Relaxed structures: La2MnCuSi4

In La2MnCuSi4, every La atom was replaced by Sc, Y, Ce or Sm. Each began in the structure of La2MnCuSi4, and the atoms and the lattice relaxed within its symmetry.

La2MnCuSi4 (Amm2), spin-polarized, relaxed in PBEsol (VASP):
{"group": "Amm2", "cell": {"a": 4.088, "b": 4.27, "c": 16.789}, "sites": [["Cu", "2b", 0.5, 0, 0.4323], ["La", "2a", 0, 0, 0.9994], ["La", "2b", 0.5, 0, 0.2128], ["Mn", "2a", 0, 0, 0.7898], ["Si", "2a", 0, 0, 0.3551], ["Si", "2a", 0, 0, 0.6488], ["Si", "2b", 0.5, 0, 0.5709], ["Si", "2b", 0.5, 0, 0.859]]}

Y2MnCuSi4 (Amm2), held on the lattice of La2MnCuSi4, spin-polarized, relaxed in PBEsol (VASP):
{"group": "Amm2", "cell": {"a": 4.088, "b": 4.27, "c": 16.789}, "sites": [["Cu", "2b", 0.5, 0, 0.4348], ["Mn", "2a", 0, 0, 0.7914], ["Si", "2a", 0, 0, 0.3528], ["Si", "2a", 0, 0, 0.6528], ["Si", "2b", 0.5, 0, 0.5717], ["Si", "2b", 0.5, 0, 0.8575], ["Y", "2a", 0, 0, 0.9964], ["Y", "2b", 0.5, 0, 0.2108]]}
